Tetragonal Hf3Co2Cu from first principles

The starting structure is a calculated one from the Alexandria database (agm003437278).

The geometry is from r2SCAN (our DFT code, 500 eV cutoff) under symmetry constraints. Values from the hybrid HSE06 (our DFT code), PBEsol (our DFT code) and the machine-learned potential SevenNet-l3i5 follow a separate relaxation.

Computing times, on virtual CPUs of a shared AMD EPYC server
Method | k-points | One run
r2SCAN (our DFT code) | 13×13×4 | 58 s on 1 CPU
r2SCAN (VASP) | 13×13×4 | not given
PBEsol (our DFT code) | 13×13×4 | 38 s on 1 CPU
LAK (VASP) | 13×13×4 | not given
MS-PBEl (VASP) | 13×13×4 | not given
HSE06 (our DFT code) | 11×11×3 | 41 s on 6 CPUs
SevenNet-l3i5 | n/a | under 1 s on 1 CPU
One run is the wall time to compute the 6-atom cell from scratch, at fixed geometry with those k-points, plus any analysis of its bands, orbitals and charges, which differs between methods.

The properties listed below are for a state with no moment on Co. HSE06 tends to make a metal's bands too wide and its moments too large, so a GGA is often nearer to measurement. The density of states is a broadened average over interpolated bands, and can be 20% or more from the value at the Fermi level itself.

The crystal is tetragonal, P4/mmm (No. 123), with a = 3.157 Å, c = 9.488 Å. Its sites are Co 2h (1/2, 1/2, 0.162); Cu 1d (1/2, 1/2, 1/2); Hf 1a (0, 0, 0), 2g (0, 0, 0.325).

At 0 K, r2SCAN finds no imaginary vibration at the zone centre, though HSE06 finds it unstable against strain.

Formation energy (eV/atom): r2SCAN gives −0.211, HSE06 gives −0.050, PBEsol gives −0.302, SevenNet-l3i5 gives −0.332
Volume per atom (Å³): r2SCAN gives 15.76, HSE06 gives 15.88, PBEsol gives 15.47, SevenNet-l3i5 gives 16.05
Bulk modulus (GPa): PBEsol gives 166
Density of states at E_F (states/eV per atom): r2SCAN gives 0.82, HSE06 gives 0.66, PBEsol gives 0.85
Shear modulus (GPa): PBEsol gives 52
Debye temperature from elasticity (K): PBEsol gives 270
Highest phonon at Γ (cm⁻¹): r2SCAN gives 192, HSE06 gives 200, PBEsol gives 186, SevenNet-l3i5 gives 143

It has no band gap in r2SCAN, and the states at the Fermi level are mainly Co d and Hf d. It has none in HSE06 either.